Orthorhombic Cr4V2Si5 from first principles

The starting structure is that of Cr4Nb2Si5 (Ibam), with Nb replaced by V.

Method
VASP relaxed the atoms and the lattice in PBE, with PBE PAW potentials (Si, V_pv, Cr_pv), a 520 eV cutoff, Gaussian smearing of 0.1 eV and 6×6×6 k-points along the computed cell's own vectors. The spins are collinear and spin–orbit coupling is left out, so no moment has an orbital part. An atom's moment is the part within a sphere round it, so the atoms' moments needn't add up to the cell's. In a test, such moments on V to Ni lay typically 0.2 to 0.4 μB from measured ordered moments. In a test, a search of spin orders like the one below ended with antiparallel spins for three in four known antiferromagnets, and with parallel ones for seven in eight ferromagnets.

Computing times, on virtual CPUs of a shared Intel Xeon server
Method | k-points | Work | Runs | Total CPU time
PBE (VASP) | 6×6×6 | 1 cell of 22 atoms, relaxed | 4 | 7.1 h
A total includes any relaxation, mostly from another method's geometry, and further runs for band edges, spin states, other properties or references, whose cells and meshes can differ.

The PBE formation energy is against the pure elements, each relaxed by the same method, and has no fitted corrections. In a test on known compounds, such values lay typically 0.05 eV per atom from measured enthalpies, and over 0.18 in one case of ten. It doesn't show whether the crystal is stable against other compounds.

Structure
The crystal is orthorhombic, Ibam (No. 72), with a = 7.361 Å, b = 15.528 Å, c = 4.736 Å. These and the sites are of the conventional cell, and the computed one has 22 atoms.

Element | Site | Position | Spin moment in PBE (μB)
Si | 4a | 0, 0, 1/4 | −0.02
Si | 8j | 0.4133, 0.0651, 0 | −0.02
Si | 8j | 0.2959, 0.2879, 0 | −0.02
V | 8j | 0.1155, 0.1421, 0 | 0.49
Cr | 8g | 0, 0.3078, 1/4 | 0.31
Cr | 8j | 0.2461, 0.4371, 0 | 0.51

Results
Net spin moment of the 22-atom cell: PBE gives 5.34 μB
Formation energy: PBE gives −0.411 eV/atom
Volume: PBE gives 12.30 Å³ per atom

In PBE the state given has parallel spins, and no gap or one of under 0.1 eV. Its spins started with sizes of 2.5 μB on V and 3 μB on Cr. The crystal was first relaxed from a start with parallel spins, and two other patterns of signs were then tried at that geometry. The first state is the one given. The nearest other had antiparallel spins that cancel, and lay 4 meV per atom of Cr or V above it. So small a difference leaves the true order open. The relaxation kept the symmetry of the atoms and their starting spins. Any distortions of under 0.02 Å were then averaged out.